Computed properties of W2AuAl (I4/mmm)

This crystal was derived from Ta2AuAl (Immm) by replacing Ta by Hf, then replacing Hf by W.

Method
VASP relaxed the cell in r2SCAN, with PBE PAW potentials (Al, W_sv, Au), a 450 eV cutoff, Gaussian smearing of 0.1 eV. That geometry also served for G0W0@PBE (VASP). A copy was also relaxed with PBEsol (VASP).

Computing times, on virtual CPUs of a shared AMD EPYC server
Method | k-points | One run
r2SCAN (VASP) | 10×10×10 | not given
r2SCAN (GPAW) | 10×10×10 | 3 min on 4 CPUs
PBEsol (VASP) | 10×10×10 | not given
r2SCAN+SOC (VASP) | 10×10×10 | not given
SCAN+rVV10 (VASP) | 10×10×10 | not given
LAK (VASP) | 10×10×10 | not given
HSE06 (VASP) | 8×8×8 | not given
G0W0@PBE (VASP) | 8×8×8 | not given
RPA@r2SCAN (VASP) | n/a | not given
One run is the wall time to compute the 4-atom cell from scratch, at fixed geometry with those k-points, plus any analysis of its bands, orbitals and charges, which differs between methods. HSE06 (VASP) takes its exact exchange from every second k-point along each axis. G0W0@PBE (VASP) takes its exchange and screening from every second k-point along each axis. The RPA's time for a cell covers about twenty starts of its program, on the primitive cell and several k-meshes, which count as one run.

A machine-learned potential finds that this structure, once disturbed, distorts and gains at least 6 meV per atom. The Fermi velocity is from interpolated bands, which at times puts it 10 to 20% too low. The density of states is a broadened average over interpolated bands, and can be 20% or more from the value at the Fermi level itself.

Structure
The crystal is tetragonal (I4/mmm). Its primitive cell in fractional coordinates:
a, b, c = 3.8, 3.8, 5.135 Å; α, β, γ = 111.72°, 111.72°, 90°
Al 0 0.5 0
W 0.75 0.75 0.5
W 0.25 0.25 0.5
Au 0.5 0 0

Stability
At 0 K, PBEsol finds no imaginary vibration at the zone centre, though the machine-learned potential MACE-MPA-0 finds it unstable against strain. In r2SCAN it is unstable against its elements. The RPA's numerical error is about 5 meV per atom in a crystal with a clear gap and 15 in one without, or at times three times that, so it doesn't resolve smaller differences. In RPA@r2SCAN (VASP), at the r2SCAN geometry, this crystal's formation energy from the elements is 0.205 eV/atom.

Properties
Formation energy (eV/atom): r2SCAN gives 0.175, PBEsol gives 0.147
Volume per atom (Å³): r2SCAN gives 15.80, PBEsol gives 15.58
Density of states at E_F (states/eV per atom): r2SCAN gives 0.54, G0W0@PBE gives 0.59, PBEsol gives 0.65
Highest phonon at Γ (cm⁻¹): PBEsol gives 286
Mean Fermi velocity (10⁵ m/s): r2SCAN gives 4.9, G0W0@PBE gives 4.5, PBEsol gives 4.3

It has no band gap in r2SCAN, and the states at the Fermi level are mainly W d. It has none in HSE06 either. The hybrid HSE06 in the program VASP disagrees on the mean Fermi velocity, giving 6.7 × 10⁵ m/s.